Relaxed structures: NbAsS

A uniaxial stress strained NbAsS along [001]. Positive strain is tensile. The atoms and the rest of the lattice relaxed, so that the only stress is the imposed one.

NbAsS (Immm), relaxed in PBEsol (our DFT code):
{"group": "Immm", "cell": {"a": 3.469, "b": 4.963, "c": 11.864}, "sites": [["As", "4g", 0, 0.2449, 0], ["Nb", "4i", 0, 0, 0.3665], ["S", "4j", 0, 0.5, 0.2907]]}

NbAsS (Immm), relaxed in LDA (VASP):
{"group": "Immm", "cell": {"a": 3.453, "b": 4.932, "c": 11.809}, "sites": [["As", "4g", 0, 0.2442, 0], ["Nb", "4i", 0, 0, 0.3664], ["S", "4j", 0, 0.5, 0.2907]]}

NbAsS (Immm), relaxed in TM (VASP):
{"group": "Immm", "cell": {"a": 3.478, "b": 4.991, "c": 11.904}, "sites": [["As", "4g", 0, 0.2454, 0], ["Nb", "4i", 0, 0, 0.3674], ["S", "4j", 0, 0.5, 0.291]]}

NbAsS (Immm), relaxed in rev-vdW-DF2 (CP2K):
{"group": "Immm", "cell": {"a": 3.519, "b": 5.073, "c": 12.003}, "sites": [["As", "4g", 0, 0.2474, 0], ["Nb", "4i", 0, 0, 0.3662], ["S", "4j", 0, 0.5, 0.2904]]}

NbAsS (Immm), -3% uniaxial strain along [001], relaxed in PBEsol (our DFT code):
{"group": "Immm", "cell": {"a": 3.522, "b": 4.992, "c": 11.508}, "sites": [["As", "4g", 0, 0.2462, 0], ["Nb", "4i", 0, 0, 0.3661], ["S", "4j", 0, 0.5, 0.2924]]}

NbAsS (Immm), -3% uniaxial strain along [001], relaxed in r2SCAN (our DFT code):
{"group": "Immm", "cell": {"a": 3.631, "b": 4.998, "c": 11.59}, "sites": [["As", "4g", 0, 0.2463, 0], ["Nb", "4i", 0, 0, 0.3702], ["S", "4j", 0, 0.5, 0.2885]]}

NbAsS (Immm), -3% uniaxial strain along [001], relaxed in HSE06 (our DFT code):
{"group": "Immm", "cell": {"a": 3.701, "b": 4.888, "c": 11.523}, "sites": [["As", "4g", 0, 0.2404, 0], ["Nb", "4i", 0, 0, 0.3736], ["S", "4j", 0, 0.5, 0.2858]]}

NbAsS (Immm), -1.5% uniaxial strain along [001], relaxed in PBEsol (our DFT code):
{"group": "Immm", "cell": {"a": 3.493, "b": 4.98, "c": 11.686}, "sites": [["As", "4g", 0, 0.2456, 0], ["Nb", "4i", 0, 0, 0.3663], ["S", "4j", 0, 0.5, 0.2916]]}

NbAsS (Immm), -1.5% uniaxial strain along [001], relaxed in r2SCAN (our DFT code):
{"group": "Immm", "cell": {"a": 3.579, "b": 5.004, "c": 11.769}, "sites": [["As", "4g", 0, 0.2469, 0], ["Nb", "4i", 0, 0, 0.3689], ["S", "4j", 0, 0.5, 0.2888]]}

NbAsS (Immm), -1.5% uniaxial strain along [001], relaxed in HSE06 (our DFT code):
{"group": "Immm", "cell": {"a": 3.618, "b": 4.913, "c": 11.701}, "sites": [["As", "4g", 0, 0.2399, 0], ["Nb", "4i", 0, 0, 0.3735], ["S", "4j", 0, 0.5, 0.286]]}

NbAsS (Immm), +1.5% uniaxial strain along [001], relaxed in PBEsol (our DFT code):
{"group": "Immm", "cell": {"a": 3.446, "b": 4.947, "c": 12.042}, "sites": [["As", "4g", 0, 0.2441, 0], ["Nb", "4i", 0, 0, 0.3666], ["S", "4j", 0, 0.5, 0.2897]]}

NbAsS (Immm), +1.5% uniaxial strain along [001], relaxed in r2SCAN (our DFT code):
{"group": "Immm", "cell": {"a": 3.517, "b": 4.976, "c": 12.127}, "sites": [["As", "4g", 0, 0.2455, 0], ["Nb", "4i", 0, 0, 0.368], ["S", "4j", 0, 0.5, 0.2877]]}

NbAsS (Immm), +1.5% uniaxial strain along [001], relaxed in HSE06 (our DFT code):
{"group": "Immm", "cell": {"a": 3.484, "b": 4.926, "c": 12.058}, "sites": [["As", "4g", 0, 0.2434, 0], ["Nb", "4i", 0, 0, 0.3677], ["S", "4j", 0, 0.5, 0.2885]]}

NbAsS (Immm), +3% uniaxial strain along [001], relaxed in PBEsol (our DFT code):
{"group": "Immm", "cell": {"a": 3.421, "b": 4.935, "c": 12.22}, "sites": [["As", "4g", 0, 0.2436, 0], ["Nb", "4i", 0, 0, 0.3667], ["S", "4j", 0, 0.5, 0.2887]]}

NbAsS (Immm), +3% uniaxial strain along [001], relaxed in LDA (VASP):
{"group": "Immm", "cell": {"a": 3.403, "b": 4.91, "c": 12.164}, "sites": [["As", "4g", 0, 0.2433, 0], ["Nb", "4i", 0, 0, 0.3665], ["S", "4j", 0, 0.5, 0.2888]]}

NbAsS (Immm), +3% uniaxial strain along [001], relaxed in r2SCAN (our DFT code):
{"group": "Immm", "cell": {"a": 3.49, "b": 4.965, "c": 12.307}, "sites": [["As", "4g", 0, 0.2448, 0], ["Nb", "4i", 0, 0, 0.3677], ["S", "4j", 0, 0.5, 0.287]]}

NbAsS (Immm), +3% uniaxial strain along [001], relaxed in TM (VASP):
{"group": "Immm", "cell": {"a": 3.431, "b": 4.96, "c": 12.257}, "sites": [["As", "4g", 0, 0.2439, 0], ["Nb", "4i", 0, 0, 0.3675], ["S", "4j", 0, 0.5, 0.2893]]}

NbAsS (Immm), +3% uniaxial strain along [001], relaxed in HSE06 (our DFT code):
{"group": "Immm", "cell": {"a": 3.458, "b": 4.919, "c": 12.236}, "sites": [["As", "4g", 0, 0.2432, 0], ["Nb", "4i", 0, 0, 0.3675], ["S", "4j", 0, 0.5, 0.288]]}

NbAsS (Immm), +3% uniaxial strain along [001], relaxed in rev-vdW-DF2 (CP2K):
{"group": "Immm", "cell": {"a": 3.471, "b": 5.046, "c": 12.363}, "sites": [["As", "4g", 0, 0.2464, 0], ["Nb", "4i", 0, 0, 0.3662], ["S", "4j", 0, 0.5, 0.2888]]}

NbAsS (Immm), +3% uniaxial strain along [001], other dimensions held, relaxed in PBEsol (our DFT code):
{"group": "Immm", "cell": {"a": 3.469, "b": 4.964, "c": 12.22}, "sites": [["As", "4g", 0, 0.2448, 0], ["Nb", "4i", 0, 0, 0.367], ["S", "4j", 0, 0.5, 0.288]]}

NbAsS (Immm), +3% uniaxial strain along [001], other dimensions held, relaxed in r2SCAN (our DFT code):
{"group": "Immm", "cell": {"a": 3.544, "b": 4.99, "c": 12.307}, "sites": [["As", "4g", 0, 0.2463, 0], ["Nb", "4i", 0, 0, 0.3683], ["S", "4j", 0, 0.5, 0.2863]]}

NbAsS (Immm), +3% uniaxial strain along [001], other dimensions held, relaxed in HSE06 (our DFT code):
{"group": "Immm", "cell": {"a": 3.517, "b": 4.934, "c": 12.236}, "sites": [["As", "4g", 0, 0.244, 0], ["Nb", "4i", 0, 0, 0.3681], ["S", "4j", 0, 0.5, 0.2869]]}
